Sr3Cr2Ge2 (Pbcm)

The starting structure is that of Ce3Rh2Ge2 (Pbcm), with Rh replaced by Cr, and Ce replaced by Sr.

VASP relaxed the atoms and the lattice in PBE, with PBE PAW potentials (Cr_pv, Ge_d, Sr_sv), a 520 eV cutoff, Gaussian smearing of 0.1 eV and 4×3×2 k-points along the computed cell's own vectors. The spins are collinear and spin–orbit coupling is left out, so no moment has an orbital part. An atom's moment is the part within a sphere round it, so the atoms' moments needn't add up to the cell's. In a test, such moments on V to Ni lay typically 0.2 to 0.4 μB from measured ordered moments. In a test, a search of spin orders like the one below ended with antiparallel spins for three in four known antiferromagnets, and with parallel ones for seven in eight ferromagnets.

Computing times, on virtual CPUs of a shared Intel Xeon server
Method | k-points | Work | Runs | Total CPU time
PBE (VASP) | 4×3×2 | 1 cell of 28 atoms, relaxed | 5 | 20 h
A total includes any relaxation, mostly from another method's geometry, and further runs for band edges, spin states, other properties or references, whose cells and meshes can differ.

The PBE formation energy is against the pure elements, each relaxed by the same method, and has no fitted corrections. In a test on known compounds, such values lay typically 0.05 eV per atom from measured enthalpies, and over 0.18 in one case of ten. It doesn't show whether the crystal is stable against other compounds.

The crystal is orthorhombic, Pbcm (No. 57), with a = 6.349 Å, b = 8.710 Å, c = 14.068 Å. These and the sites are of the conventional cell, and the computed one has 28 atoms.

Element | Site | Position | Spin moment in PBE (μB)
Cr | 8e | 0.3771, 0.0199, 0.0870 | 3.64
Ge | 4c | 0.5881, 1/4, 0 | −0.11
Ge | 4d | 0.1702, 0.0780, 1/4 | −0.04
Sr | 4d | 0.6370, 0.2326, 1/4 | 0.02
Sr | 8e | 0.1194, 0.3736, 0.1110 | 0.03

Net spin moment of the 28-atom cell: PBE gives 33.38 μB
Formation energy: PBE gives −0.045 eV/atom
Volume: PBE gives 27.78 Å³ per atom

In PBE the state given has parallel spins, and no gap or one of under 0.1 eV. Its spins started with sizes of 3 μB on Cr. The crystal was first relaxed from a start with parallel spins, and two other patterns of signs were then tried at that geometry. The first state is the one given. The nearest other had antiparallel spins that cancel, and lay 16 meV per atom of Cr above it. An order that wasn't tried may lie lower. The relaxation kept the symmetry of the atoms and their starting spins. Any distortions of under 0.02 Å were then averaged out.